Computed properties of AuYTe2 (P3m1)

AuYTe2 was modelled from AuBiSe2 (P3m1; itself made from CdS by substitution) by replacing Se by Te, then replacing Bi by Y.

Method
We optimised the atoms and lattice with plane-wave PBEsol in GPAW, keeping the symmetry. We then ran r2SCAN (VASP) on the result. For comparison we relaxed it with the machine-learned potential PET-OMat-S.

Computing times, on virtual CPUs of a shared server
Method | k-points | One run
PBEsol (GPAW) | 10×10×5 | 2 min on 2 CPUs
r2SCAN (VASP) | 10×10×5 | not given
PET-OMat-S | n/a | under 1 s on 1 CPU
One run is the wall time to compute the 4-atom cell from scratch, at fixed geometry with those k-points, plus any analysis of its bands, orbitals and charges, which differs between methods.

An atom moved by 1.0 Å as the cell relaxed, so its bonds may not be those that it was built with. Spin-orbit coupling is left out of the properties listed below, though the crystal holds Te.

Structure
The crystal is trigonal (P3m1). Its primitive cell in POSCAR format:
AuYTe2
1.0
4.6483 0 0
-2.3241 4.0255 0
0 0 6.6757
Te Au Y
2 1 1
Direct
0 0 0.8904
0.6667 0.3333 0.4851
0 0 0.3191
0.6667 0.3333 0.0594

Properties
Band gap (eV): PBEsol gives 0.12, r2SCAN gives 0.36
Formation energy (eV/atom): PBEsol gives −0.743, PET-OMat-S gives −0.810
Volume per atom (Å³): PBEsol gives 31.23, PET-OMat-S gives 35.24
Bulk modulus (GPa): PET-OMat-S gives 17
Harmonic-mean electron mass (m_e): r2SCAN gives 0.057
Harmonic-mean hole mass (m_e): r2SCAN gives 0.12

The PBEsol gap is so narrow that the bands may be crossed or inverted. Local-orbital PBE in the program SIESTA has no result, as its relaxation didn't settle in 14 steps.

Stability
At 0 K, PET-OMat-S finds no imaginary vibration in a supercell of 32 atoms.